Relaxed structures: FeSe2

Biaxial strain was applied to FeSe2 in the (010) plane. Positive strain is tensile. The atoms and the rest of the lattice relaxed, so that the only stress is the imposed one.

FeSe2 (Pnnm), relaxed in LDA+U (VASP):
{"group": "Pnnm", "cell": {"a": 4.708, "b": 5.694, "c": 3.549}, "sites": [["Fe", "2a", 0, 0, 0], ["Se", "4g", 0.2096, 0.3714, 0]]}

FeSe2 (Pnnm), relaxed in WC (SIESTA):
{"group": "Pnnm", "cell": {"a": 4.83, "b": 5.73, "c": 3.546}, "sites": [["Fe", "2a", 0, 0, 0], ["Se", "4g", 0.2208, 0.3655, 0]]}

FeSe2 (Pnnm), -1% biaxial strain in the (010) plane, relaxed in PBE (GPAW):
{"group": "Pnnm", "cell": {"a": 4.761, "b": 5.805, "c": 3.57}, "sites": [["Fe", "2a", 0, 0, 0], ["Se", "4g", 0.2167, 0.3673, 0]]}

FeSe2 (Pnnm), -1% biaxial strain in the (010) plane, relaxed in LDA+U (VASP):
{"group": "Pnnm", "cell": {"a": 4.66, "b": 5.71, "c": 3.514}, "sites": [["Fe", "2a", 0, 0, 0], ["Se", "4g", 0.2093, 0.3706, 0]]}

FeSe2 (Pnnm), -1% biaxial strain in the (010) plane, relaxed in WC (SIESTA):
{"group": "Pnnm", "cell": {"a": 4.782, "b": 5.753, "c": 3.51}, "sites": [["Fe", "2a", 0, 0, 0], ["Se", "4g", 0.2193, 0.365, 0]]}

FeSe2 (Pnnm), +1% biaxial strain in the (010) plane, relaxed in PBE (GPAW):
{"group": "Pnnm", "cell": {"a": 4.857, "b": 5.771, "c": 3.642}, "sites": [["Fe", "2a", 0, 0, 0], ["Se", "4g", 0.2189, 0.3681, 0]]}

FeSe2 (Pnnm), +1% biaxial strain in the (010) plane, relaxed in LDA+U (VASP):
{"group": "Pnnm", "cell": {"a": 4.754, "b": 5.68, "c": 3.585}, "sites": [["Fe", "2a", 0, 0, 0], ["Se", "4g", 0.2098, 0.3723, 0]]}

FeSe2 (Pnnm), +1% biaxial strain in the (010) plane, relaxed in WC (SIESTA):
{"group": "Pnnm", "cell": {"a": 4.878, "b": 5.709, "c": 3.581}, "sites": [["Fe", "2a", 0, 0, 0], ["Se", "4g", 0.2221, 0.3659, 0]]}

FeSe2 (Pnnm), +2% biaxial strain in the (010) plane, relaxed in PBE (GPAW):
{"group": "Pnnm", "cell": {"a": 4.905, "b": 5.755, "c": 3.678}, "sites": [["Fe", "2a", 0, 0, 0], ["Se", "4g", 0.2199, 0.3684, 0]]}

FeSe2 (Pnnm), +2% biaxial strain in the (010) plane, relaxed in LDA+U (VASP):
{"group": "Pnnm", "cell": {"a": 4.801, "b": 5.666, "c": 3.62}, "sites": [["Fe", "2a", 0, 0, 0], ["Se", "4g", 0.2098, 0.3731, 0]]}

FeSe2 (Pnnm), +2% biaxial strain in the (010) plane, relaxed in WC (SIESTA):
{"group": "Pnnm", "cell": {"a": 4.926, "b": 5.689, "c": 3.617}, "sites": [["Fe", "2a", 0, 0, 0], ["Se", "4g", 0.2234, 0.3662, 0]]}

FeSe2 (Pnnm), +2% biaxial strain in the (010) plane, other dimensions held, relaxed in PBE (GPAW):
{"group": "Pnnm", "cell": {"a": 4.905, "b": 5.788, "c": 3.678}, "sites": [["Fe", "2a", 0, 0, 0], ["Se", "4g", 0.2197, 0.3682, 0]]}

FeSe2 (Pnnm), +2% biaxial strain in the (010) plane, other dimensions held, relaxed in LDA+U (VASP):
{"group": "Pnnm", "cell": {"a": 4.801, "b": 5.693, "c": 3.62}, "sites": [["Fe", "2a", 0, 0, 0], ["Se", "4g", 0.2095, 0.3731, 0]]}

FeSe2 (Pnnm), +2% biaxial strain in the (010) plane, other dimensions held, relaxed in WC (SIESTA):
{"group": "Pnnm", "cell": {"a": 4.926, "b": 5.73, "c": 3.617}, "sites": [["Fe", "2a", 0, 0, 0], ["Se", "4g", 0.2232, 0.3659, 0]]}
